Relaxed structures: SnO2

A uniaxial stress strained SnO2 along [111]. Positive strain is tensile. The atoms and the rest of the lattice relaxed, so that the only stress is the imposed one.

SnO2 (Pa-3), relaxed in PBEsol+D3 (SIESTA):
{"group": "Pa-3", "cell": {"a": 5.146}, "sites": [["O", "8c", 0.1598, 0.6598, 0.8402], ["Sn", "4a", 0, 0, 0]]}

SnO2 (Pa-3), -0.5% uniaxial strain along [111], relaxed in HSE06 (our DFT code):
{"group": "R-3", "cell": {"a": 7.204, "c": 8.766}, "sites": [["O", "6c", 0, 0, 0.3394], ["O", "18f", 0.047, 0.7734, 0.113], ["Sn", "3a", 0, 0, 0], ["Sn", "9e", 0, 0.5, 0]]}

SnO2 (Pa-3), -0.5% uniaxial strain along [111], relaxed in PBEsol (our DFT code):
{"group": "R-3", "cell": {"a": 7.241, "c": 8.811}, "sites": [["O", "6c", 0, 0, 0.3391], ["O", "18f", 0.0472, 0.7735, 0.113], ["Sn", "3a", 0, 0, 0], ["Sn", "9e", 0, 0.5, 0]]}

SnO2 (Pa-3), -0.5% uniaxial strain along [111], relaxed in r2SCAN (our DFT code):
{"group": "R-3", "cell": {"a": 7.224, "c": 8.791}, "sites": [["O", "6c", 0, 0, 0.3395], ["O", "18f", 0.0467, 0.7732, 0.1131], ["Sn", "3a", 0, 0, 0], ["Sn", "9e", 0, 0.5, 0]]}

SnO2 (Pa-3), -0.5% uniaxial strain along [111], relaxed in N12 (VASP):
{"group": "R-3", "cell": {"a": 7.207, "c": 8.77}, "sites": [["O", "6c", 0, 0, 0.3389], ["O", "18f", 0.0476, 0.7737, 0.1129], ["Sn", "3a", 0, 0, 0], ["Sn", "9e", 0, 0.5, 0]]}

SnO2 (Pa-3), +0.5% uniaxial strain along [111], relaxed in HSE06 (our DFT code):
{"group": "R-3", "cell": {"a": 7.184, "c": 8.854}, "sites": [["O", "6c", 0, 0, 0.3397], ["O", "18f", 0.0476, 0.7739, 0.1133], ["Sn", "3a", 0, 0, 0], ["Sn", "9e", 0, 0.5, 0]]}

SnO2 (Pa-3), +0.5% uniaxial strain along [111], relaxed in PBEsol (our DFT code):
{"group": "R-3", "cell": {"a": 7.22, "c": 8.899}, "sites": [["O", "6c", 0, 0, 0.3395], ["O", "18f", 0.0478, 0.774, 0.1133], ["Sn", "3a", 0, 0, 0], ["Sn", "9e", 0, 0.5, 0]]}

SnO2 (Pa-3), +0.5% uniaxial strain along [111], relaxed in r2SCAN (our DFT code):
{"group": "R-3", "cell": {"a": 7.204, "c": 8.879}, "sites": [["O", "6c", 0, 0, 0.3399], ["O", "18f", 0.0473, 0.7738, 0.1134], ["Sn", "3a", 0, 0, 0], ["Sn", "9e", 0, 0.5, 0]]}

SnO2 (Pa-3), +0.5% uniaxial strain along [111], relaxed in N12 (VASP):
{"group": "R-3", "cell": {"a": 7.187, "c": 8.859}, "sites": [["O", "6c", 0, 0, 0.3392], ["O", "18f", 0.0482, 0.7742, 0.1131], ["Sn", "3a", 0, 0, 0], ["Sn", "9e", 0, 0.5, 0]]}

SnO2 (Pa-3), +1% uniaxial strain along [111], relaxed in HSE06 (our DFT code):
{"group": "R-3", "cell": {"a": 7.175, "c": 8.898}, "sites": [["O", "6c", 0, 0, 0.3397], ["O", "18f", 0.0479, 0.7741, 0.1134], ["Sn", "3a", 0, 0, 0], ["Sn", "9e", 0, 0.5, 0]]}

SnO2 (Pa-3), +1% uniaxial strain along [111], relaxed in PBEsol (our DFT code):
{"group": "R-3", "cell": {"a": 7.211, "c": 8.944}, "sites": [["O", "6c", 0, 0, 0.3397], ["O", "18f", 0.0482, 0.7743, 0.1134], ["Sn", "3a", 0, 0, 0], ["Sn", "9e", 0, 0.5, 0]]}

SnO2 (Pa-3), +1% uniaxial strain along [111], relaxed in r2SCAN (our DFT code):
{"group": "R-3", "cell": {"a": 7.194, "c": 8.923}, "sites": [["O", "6c", 0, 0, 0.34], ["O", "18f", 0.0476, 0.774, 0.1135], ["Sn", "3a", 0, 0, 0], ["Sn", "9e", 0, 0.5, 0]]}

SnO2 (Pa-3), +1% uniaxial strain along [111], relaxed in N12 (VASP):
{"group": "R-3", "cell": {"a": 7.178, "c": 8.903}, "sites": [["O", "6c", 0, 0, 0.3393], ["O", "18f", 0.0485, 0.7745, 0.1132], ["Sn", "3a", 0, 0, 0], ["Sn", "9e", 0, 0.5, 0]]}

SnO2 (Pa-3), +1% uniaxial strain along [111], relaxed in PBEsol+D3 (SIESTA):
{"group": "R-3", "cell": {"a": 7.259, "c": 9.002}, "sites": [["O", "6c", 0, 0, 0.3407], ["O", "18f", 0.0472, 0.7739, 0.1137], ["Sn", "3a", 0, 0, 0], ["Sn", "9e", 0, 0.5, 0]]}

SnO2 (Pa-3), +1% uniaxial strain along [111], other dimensions held, relaxed in HSE06 (our DFT code):
{"group": "R-3", "cell": {"a": 7.194, "c": 8.898}, "sites": [["O", "6c", 0, 0, 0.3395], ["O", "18f", 0.048, 0.7741, 0.1133], ["Sn", "3a", 0, 0, 0], ["Sn", "9e", 0, 0.5, 0]]}

SnO2 (Pa-3), +1% uniaxial strain along [111], other dimensions held, relaxed in PBEsol (our DFT code):
{"group": "R-3", "cell": {"a": 7.23, "c": 8.944}, "sites": [["O", "6c", 0, 0, 0.3394], ["O", "18f", 0.0483, 0.7743, 0.1132], ["Sn", "3a", 0, 0, 0], ["Sn", "9e", 0, 0.5, 0]]}

SnO2 (Pa-3), +1% uniaxial strain along [111], other dimensions held, relaxed in r2SCAN (our DFT code):
{"group": "R-3", "cell": {"a": 7.214, "c": 8.923}, "sites": [["O", "6c", 0, 0, 0.3397], ["O", "18f", 0.0478, 0.7741, 0.1133], ["Sn", "3a", 0, 0, 0], ["Sn", "9e", 0, 0.5, 0]]}

SnO2 (Pa-3), +1% uniaxial strain along [111], other dimensions held, relaxed in N12 (VASP):
{"group": "R-3", "cell": {"a": 7.197, "c": 8.903}, "sites": [["O", "6c", 0, 0, 0.339], ["O", "18f", 0.0487, 0.7745, 0.1131], ["Sn", "3a", 0, 0, 0], ["Sn", "9e", 0, 0.5, 0]]}
